Relaxed structures: ScSb

One point defect at a time was put into ScSb: Sb vacancy (site 1 of 2); Sc-on-Sb antisite (site 2 of 2). The perfect cell has 32 atoms. Its lattice was held, and the atoms relaxed.

A neutral Sb vacancy (site 1 of 2) in ScSb (P63/mmc), 32-atom cell, relaxed in r2SCAN:
{"group": "P-3m1", "cell": {"a": 8.319, "c": 13.727}, "sites": [["Sb", "1b", 0, 0, 0.5], ["Sb", "2d", "1/3", "2/3", 0.7513], ["Sb", "3e", 0, 0.5, 0], ["Sb", "3f", 0, 0.5, 0.5], ["Sb", "6i", 0.1651, 0.3302, 0.2481], ["Sc", "2d", "1/3", "2/3", 0.122], ["Sc", "2d", "1/3", "2/3", 0.376], ["Sc", "6i", 0.1665, 0.3331, 0.6217], ["Sc", "6i", 0.1676, 0.3353, 0.8766]]}

A neutral Sb vacancy (site 1 of 2) in ScSb (P63/mmc), 32-atom cell, relaxed in PBEsol:
{"group": "P-3m1", "cell": {"a": 8.198, "c": 13.593}, "sites": [["Sb", "1b", 0, 0, 0.5], ["Sb", "2d", "1/3", "2/3", 0.7525], ["Sb", "3e", 0, 0.5, 0], ["Sb", "3f", 0, 0.5, 0.5], ["Sb", "6i", 0.1654, 0.3308, 0.2485], ["Sc", "2d", "1/3", "2/3", 0.1218], ["Sc", "2d", "1/3", "2/3", 0.3762], ["Sc", "6i", 0.1661, 0.3323, 0.8778], ["Sc", "6i", 0.167, 0.3339, 0.622]]}

A neutral Sc-on-Sb antisite (site 2 of 2) in ScSb (P63/mmc), 32-atom cell, relaxed in r2SCAN:
{"group": "P-6m2", "cell": {"a": 8.319, "c": 13.727}, "sites": [["Sb", "1d", "1/3", "2/3", 0.5], ["Sb", "2g", 0, 0, 0.2621], ["Sb", "3j", 0.1674, 0.3349, 0], ["Sb", "3k", 0.3324, 0.1662, 0.5], ["Sb", "6n", 0.5027, 0.0054, 0.2453], ["Sc", "1e", "2/3", "1/3", 0], ["Sc", "2h", "1/3", "2/3", 0.1277], ["Sc", "2i", "2/3", "1/3", 0.3722], ["Sc", "6n", 0.1701, 0.3402, 0.3733], ["Sc", "6n", 0.3055, 0.1528, 0.1337]]}

A neutral Sc-on-Sb antisite (site 2 of 2) in ScSb (P63/mmc), 32-atom cell, relaxed in PBEsol:
{"group": "P-6m2", "cell": {"a": 8.198, "c": 13.593}, "sites": [["Sb", "1f", "2/3", "1/3", 0.5], ["Sb", "2h", "1/3", "2/3", 0.2629], ["Sb", "3j", 0.5009, 0.0017, 0], ["Sb", "3k", 0.1677, 0.3354, 0.5], ["Sb", "6n", 0.3278, 0.1639, 0.2458], ["Sc", "1a", 0, 0, 0], ["Sc", "2g", 0, 0, 0.3725], ["Sc", "2i", "2/3", "1/3", 0.128], ["Sc", "6n", 0.1802, 0.3604, 0.1339], ["Sc", "6n", 0.5039, 0.0078, 0.3729]]}
